Relaxed structures: BaPdAs

The outermost plane of Pd on both faces of a (11-20) film of BaPdAs was replaced by Co, Ni or Pt. The film has 12 atoms in its cell. They relaxed, at the in-plane lattice that an earlier step gave it.

A (11-20) film of BaPdAs, about 9 Å thick, relaxed in PBEsol:
12
Lattice="4.7133 0 0 0 7.4681 0 0 0 19.4644" pbc="T T F"
Ba 0 3.728 6.496
As 2.357 6.201 6.468
Pd 2.357 1.146 6.763
Ba 0 0.026 8.587
Pd 2.357 5.019 8.578
As 2.357 2.55 8.739
As 2.357 6.284 10.726
Pd 2.357 1.285 10.887
Ba 0 3.76 10.877
Pd 2.357 4.88 12.701
As 2.357 2.467 12.996
Ba 0 7.462 12.968

A (11-20) film of BaPdAs, about 9 Å thick, with Co for the outermost Pd, spin-polarized, relaxed in PBEsol:
12
Lattice="4.7133 0 0 0 7.4681 0 0 0 19.5385" pbc="T T F"
Ba 0 3.878 6.524
As 2.357 6.26 6.597
Co 2.357 1.042 6.874
As 2.357 2.489 8.599
Ba 0 0.003 8.682
Pd 2.357 4.999 8.732
Pd 2.357 1.265 10.807
Ba 0 3.737 10.857
As 2.357 6.223 10.939
Co 2.357 4.776 12.665
As 2.357 2.526 12.941
Ba 0 0.144 13.015

A (11-20) film of BaPdAs, about 9 Å thick, with Ni for the outermost Pd, relaxed in PBEsol:
12
Lattice="4.7133 0 0 0 7.4681 0 0 0 19.5385" pbc="T T F"
Ba 0 3.8 6.52
As 2.357 6.255 6.564
Ni 2.357 1.003 6.988
As 2.357 2.541 8.618
Ba 0 0.029 8.671
Pd 2.357 5.042 8.713
Pd 2.357 1.308 10.825
Ba 0 3.763 10.868
As 2.357 6.275 10.92
Ni 2.357 4.738 12.55
Ba 0 0.066 13.018
As 2.357 2.521 12.974

A (11-20) film of BaPdAs, about 9 Å thick, with Pt for the outermost Pd, relaxed in PBEsol:
12
Lattice="4.7133 0 0 0 7.4681 0 0 0 19.5385" pbc="T T F"
As 2.357 6.184 6.419
Ba 0 3.61 6.457
Pt 2.357 1.071 6.908
Ba 0 0.033 8.636
Pd 2.357 5.125 8.639
As 2.357 2.647 8.717
As 2.357 6.381 10.821
Pd 2.357 1.391 10.9
Ba 0 3.767 10.902
Pt 2.357 4.806 12.631
As 2.357 2.45 13.119
Ba 0 7.344 13.082
